Crystal record: Sb2MoO6 (Aea2)

Sb2MoO6 was built from Bi2WO6 (Aea2) by replacing W by Mo, then replacing Bi by Sb. Relaxed with PBEsol (VASP) in place of PBEsol (GPAW), this cell has proportions that differ by 9%, so its geometry is uncertain.

GPAW relaxed the cell in PBEsol, with GPAW's PBE PAW data sets, plane waves to 800 eV, Gaussian smearing of 0.02 eV. That geometry also served for the hybrid HSE06 (VASP) and r2SCAN (VASP). A copy was also relaxed with the machine-learned potential PET-OMat-S.

Computing times, on virtual CPUs of a shared Intel Xeon server
Method | k-points | One run
PBEsol (GPAW) | 4×4×4 | 3.8 min on 8 CPUs
r2SCAN (VASP) | 4×4×4 | not given
r2SCANh (VASP) | 2×2×2 | not given
HSE06 (VASP) | 2×2×2 | not given
PET-OMat-S | n/a | under 1 s on 1 CPU
One run is the wall time to compute the 18-atom cell from scratch, at fixed geometry with those k-points, plus any analysis of its bands, orbitals and charges, which differs between methods.

Spin-orbit coupling is left out of the properties listed below, though the crystal holds Sb.

The crystal is orthorhombic, Aea2 (No. 41), with a = 5.473 Å, b = 15.854 Å, c = 5.721 Å. Its sites are O 8b (0.038, 0.1135, 0.381), 8b (0.269, 0.2501, 0.209), 8b (0.247, 0.4906, 0.152); Mo 4a (0, 0, 0.461); Sb 8b (0.021, 0.1744, 0.057). Sb has 3 O at 2.01 to 2.09 Å; Mo has 6 O at 1.75 to 2.25 Å.

Band gap (eV): PBEsol gives 1.84, HSE06 gives 2.82, r2SCAN gives 2.11
Formation energy (eV/atom): PBEsol gives −1.652
Volume per atom (Å³): PBEsol gives 13.79, PET-OMat-S gives 15.08
Bulk modulus (GPa): PET-OMat-S gives 26

In PBEsol the gap is indirect; the valence edge is mainly O p and Sb s; the conduction edge is mainly Mo d. In VASP, PBEsol gives a band gap of 1.22 eV and a volume per atom of 13.46 Å³.

At 0 K, PET-OMat-S finds no imaginary vibration in a supercell of 36 atoms.